Crystal record: VFeNiSi (I-4m2)

The starting structure is that of VCo2Si (Fm-3m), with Co replaced by equal parts of Fe and Ni in one ordered arrangement.

How was it computed?
We optimised the atoms and lattice with plane-wave PBE in VASP, keeping the symmetry. For comparison we relaxed it with the machine-learned potential PET-OMat-S.

Computing times, on virtual CPUs of a shared server
Method | k-points | One run
PBE (VASP) | 9×9×6 | 4.6 min on 6 CPUs
PET-OMat-S | n/a | under 1 s on 1 CPU
One run is the wall time to compute the 8-atom cell from scratch, at fixed geometry with those k-points, plus any analysis of its bands, orbitals and charges, which differs between methods.

A machine-learned potential finds that this structure, once disturbed, distorts and gains at least 35 meV per atom. The density of states is a broadened average over interpolated bands, and can be 20% or more from the value at the Fermi level itself. Bulk VFeNiSi was computed with one antiparallel order, which can lower its symmetry. At its relaxed geometry under PBE, the parallel order ends about 25 meV per magnetic atom higher, and no other order was tried. The k-mesh alone can make changes of about 3% in the density of states, so its trend here is hardly resolved.

What does the calculation predict?
Property | PBE | PET-OMat-S
Formation energy (eV/atom) | −0.388 | −0.375
Volume per atom (Å³) | 11.50 | 11.45
Density of states within 0.4 eV of E_F (states/eV per atom) | 1.00 | n/a

It has no band gap in PBE, and the states at the Fermi level are mainly V d, Ni d and Fe d.

What is known of its stability?
At 0 K, PET-OMat-S finds it unstable against strain.

Where are the atoms?
The crystal is tetragonal (I-4m2). Its 8-atom cell in extended XYZ format, in Å:
8
Lattice="0 2.8865 -2.8865 0 -2.8865 -2.8865 -5.5189 0 0" pbc="T T T"
Si -2.759 0 0
Si -5.519 0 -2.886
V 0 0 0
V -2.759 0 -2.886
Fe -4.139 -1.443 -1.443
Fe -1.38 1.443 -1.443
Ni -1.38 -1.443 -1.443
Ni -4.139 1.443 -1.443